Relaxed structures: Hg2SeS

In Hg2SeS, every Hg atom was replaced by Be or Pb. Each began in the structure of Hg2SeS, and the atoms and the lattice relaxed within its symmetry.

Hg2SeS (P-4m2), relaxed in rSCAN (GPAW):
{"group": "P-4m2", "cell": {"a": 4.29, "c": 6.073}, "sites": [["Hg", "2g", 0, 0.5, 0.2379], ["S", "1a", 0, 0, 0], ["Se", "1c", 0.5, 0.5, 0.5]]}

Hg2SeS (P-4m2), relaxed in SCAN+rVV10 (VASP):
{"group": "P-4m2", "cell": {"a": 4.262, "c": 5.978}, "sites": [["Hg", "2g", 0, 0.5, 0.2384], ["S", "1a", 0, 0, 0], ["Se", "1c", 0.5, 0.5, 0.5]]}

Hg2SeS (P-4m2), relaxed in HSEsol (VASP):
{"group": "P-4m2", "cell": {"a": 4.227, "c": 6.0}, "sites": [["Hg", "2g", 0, 0.5, 0.2381], ["S", "1a", 0, 0, 0], ["Se", "1c", 0.5, 0.5, 0.5]]}

Be2SeS (P-4m2), relaxed in r2SCAN (VASP):
{"group": "P-4m2", "cell": {"a": 3.551, "c": 5.019}, "sites": [["Be", "2g", 0, 0.5, 0.2366], ["S", "1a", 0, 0, 0], ["Se", "1c", 0.5, 0.5, 0.5]]}

Be2SeS (P-4m2), relaxed in LDA (GPAW):
{"group": "P-4m2", "cell": {"a": 3.499, "c": 4.945}, "sites": [["Be", "2g", 0, 0.5, 0.2362], ["S", "1a", 0, 0, 0], ["Se", "1c", 0.5, 0.5, 0.5]]}

Be2SeS (P-4m2), relaxed in rSCAN (GPAW):
{"group": "P-4m2", "cell": {"a": 3.548, "c": 5.014}, "sites": [["Be", "2g", 0, 0.5, 0.2366], ["S", "1a", 0, 0, 0], ["Se", "1c", 0.5, 0.5, 0.5]]}

Be2SeS (P-4m2), relaxed in SCAN+rVV10 (VASP):
{"group": "P-4m2", "cell": {"a": 3.536, "c": 4.999}, "sites": [["Be", "2g", 0, 0.5, 0.2365], ["S", "1a", 0, 0, 0], ["Se", "1c", 0.5, 0.5, 0.5]]}

Pb2SeS (P-4m2), unstable to distortion according to a learned potential, relaxed in r2SCAN (VASP):
{"group": "P-4m2", "cell": {"a": 4.772, "c": 6.668}, "sites": [["Pb", "2g", 0, 0.5, 0.2364], ["S", "1a", 0, 0, 0], ["Se", "1c", 0.5, 0.5, 0.5]]}

Pb2SeS (P-4m2), unstable to distortion according to a learned potential, relaxed in LDA (GPAW):
{"group": "P-4m2", "cell": {"a": 4.677, "c": 6.501}, "sites": [["Pb", "2g", 0, 0.5, 0.2355], ["S", "1a", 0, 0, 0], ["Se", "1c", 0.5, 0.5, 0.5]]}

Pb2SeS (P-4m2), unstable to distortion according to a learned potential, relaxed in SCAN+rVV10 (VASP):
{"group": "P-4m2", "cell": {"a": 4.766, "c": 6.531}, "sites": [["Pb", "2g", 0, 0.5, 0.2357], ["S", "1a", 0, 0, 0], ["Se", "1c", 0.5, 0.5, 0.5]]}

Pb2SeS (P-4m2), unstable to distortion according to a learned potential, relaxed in HSEsol (VASP):
{"group": "P-4m2", "cell": {"a": 4.705, "c": 6.656}, "sites": [["Pb", "2g", 0, 0.5, 0.2369], ["S", "1a", 0, 0, 0], ["Se", "1c", 0.5, 0.5, 0.5]]}

Pb2SeS (P-4m2), held on the lattice of Hg2SeS, relaxed in r2SCAN (VASP):
{"group": "P-4m2", "cell": {"a": 4.288, "c": 6.066}, "sites": [["Pb", "2g", 0, 0.5, 0.2323], ["S", "1a", 0, 0, 0], ["Se", "1c", 0.5, 0.5, 0.5]]}

Pb2SeS (P-4m2), held on the lattice of Hg2SeS, relaxed in PBEsol (Quantum ESPRESSO):
{"group": "P-4m2", "cell": {"a": 4.249, "c": 6.014}, "sites": [["Pb", "2g", 0, 0.5, 0.2303], ["S", "1a", 0, 0, 0], ["Se", "1c", 0.5, 0.5, 0.5]]}

Pb2SeS (P-4m2), held on the lattice of Hg2SeS, relaxed in LDA (GPAW):
{"group": "P-4m2", "cell": {"a": 4.206, "c": 5.951}, "sites": [["Pb", "2g", 0, 0.5, 0.2302], ["S", "1a", 0, 0, 0], ["Se", "1c", 0.5, 0.5, 0.5]]}

Pb2SeS (P-4m2), held on the lattice of Hg2SeS, relaxed in SCAN+rVV10 (VASP):
{"group": "P-4m2", "cell": {"a": 4.263, "c": 5.976}, "sites": [["Pb", "2g", 0, 0.5, 0.2307], ["S", "1a", 0, 0, 0], ["Se", "1c", 0.5, 0.5, 0.5]]}
